Relaxed structures: TiSSe

A uniaxial stress strained a sheet of TiSSe in its plane, at right angles to a shortest lattice vector. Positive strain is tensile. The atoms and the rest of the lattice relaxed, so that the only stress is the imposed one.

A sheet of TiSSe, -1.2% uniaxial strain in its plane, at right angles to a shortest lattice vector, relaxed in r2SCAN (VASP):
6
Lattice="5.9738 0 0 0 3.4954 0 0 0 16.0874" pbc="T T F"
Se 4.031 0 6.485
S 1.019 1.748 6.664
Ti 0.079 0 8.031
Ti 2.99 1.748 8.056
S 2.051 0 9.423
Se 5.012 1.748 9.602

A sheet of TiSSe, +1.2% uniaxial strain in its plane, at right angles to a shortest lattice vector, relaxed in r2SCAN (VASP):
6
Lattice="6.1189 0 0 0 3.4792 0 0 0 16.0874" pbc="T T F"
Se 4.138 0 6.502
S 1.055 1.74 6.675
Ti 0.084 0 8.03
Ti 3.06 1.74 8.057
S 2.089 0 9.412
Se 5.125 1.74 9.586

A sheet of TiSSe, +2.4% uniaxial strain in its plane, at right angles to a shortest lattice vector, relaxed in r2SCAN (VASP):
6
Lattice="6.1914 0 0 0 3.4718 0 0 0 16.0874" pbc="T T F"
Se 4.191 0 6.51
S 1.072 1.736 6.68
Ti 0.086 0 8.03
Ti 3.095 1.736 8.057
S 2.109 0 9.407
Se 5.181 1.736 9.577

A sheet of TiSSe, +2.4% uniaxial strain in its plane, at right angles to a shortest lattice vector, other dimensions held, relaxed in r2SCAN (VASP):
6
Lattice="6.1914 0 0 0 3.4872 0 0 0 16.0874" pbc="T T F"
Se 4.19 0 6.513
S 1.07 1.744 6.684
Ti 0.086 0 8.03
Ti 3.095 1.744 8.057
S 2.111 0 9.403
Se 5.183 1.744 9.574
